Crystal record: SnCdS2 (C2)

SnCdS2 was built from SnHgS2 (C2) by replacing Hg by Cd.

How was it computed?
VASP relaxed the cell in PBEsol, with PBE PAW potentials (S, Cd, Sn_d), a 450 eV cutoff, Gaussian smearing of 0.02 eV. That geometry also served for the hybrid HSE06 (our DFT code). A copy was also relaxed with r2SCAN (GPAW).

Computing times, on virtual CPUs of a shared AMD EPYC server
Method | k-points | One run
PBEsol (VASP) | 9×9×5 | not given
r2SCAN (GPAW) | 9×9×5 | 2.4 min on 4 CPUs
TM (VASP) | 9×9×5 | not given
B1WC (VASP) | 5×5×3 | not given
HSE06 (our DFT code) | 5×5×3 | not given
RPA@r2SCAN (VASP) | n/a | not given
One run is the wall time to compute the 4-atom cell from scratch, at fixed geometry with those k-points, plus any analysis of its bands, orbitals and charges, which differs between methods. Semilocal runs correct the energies, forces and stresses of HSE06 (our DFT code) for a coarse k-mesh, and a single run's time leaves them out. The RPA's time for a cell covers about twenty starts of its program, on the primitive cell and several k-meshes, which count as one run.

The formation energy's elemental references include the S8 molecule. The HSE06 k-mesh is coarse, which can put its gap about 0.1 eV off. A review of the runs doubts the formation energy, band gap, harmonic-mean hole mass and volume per atom from TM (VASP), as this method may have relaxed the cell to another structure than the given one.

Where are the atoms?
The crystal is monoclinic (C2). Its primitive cell in POSCAR format:
SnCdS2
1.0
3.3522 -2.2086 -0.0506
3.3522 2.2086 -0.0506
-1.5828 0 6.4126
S Sn Cd
2 1 1
Direct
0.0679 0.3735 0.7566
0.6265 0.9321 0.2434
0.4318 0.5682 0.5
0.0168 0.9832 0

Cd has 4 S at 2.56 to 2.59 Å; Sn has 6 S at 2.67 to 3.23 Å.

What is known of its stability?
At 0 K, PBEsol finds no imaginary vibration at the zone centre. The RPA's numerical error is about 5 meV per atom in a crystal with a clear gap and 15 in one without, or at times three times that, so it doesn't resolve smaller differences. In RPA@r2SCAN (VASP), at the PBEsol geometry and so with some strain energy, this crystal's formation energy from the elements is −0.604 eV/atom.

What does the calculation predict?
Property | PBEsol | HSE06 | r2SCAN
Band gap (eV) | 0.42 | 1.04 | 1.08
Formation energy (eV/atom) | −0.464 | n/a | −0.562
Volume per atom (Å³) | 23.65 | n/a | 25.56
Bulk modulus (GPa) | 31 | n/a | n/a
Harmonic-mean electron mass (m_e) | 0.286 | 0.299 | 0.372
Harmonic-mean hole mass (m_e) | 0.38 | 0.37 | 0.56

In PBEsol the gap is indirect; the valence edge is mainly S p and Sn s; the conduction edge is mainly Sn p and S s. The machine-learned potential MACE-MPA-0 has no result, as it relaxes the parent to another structure.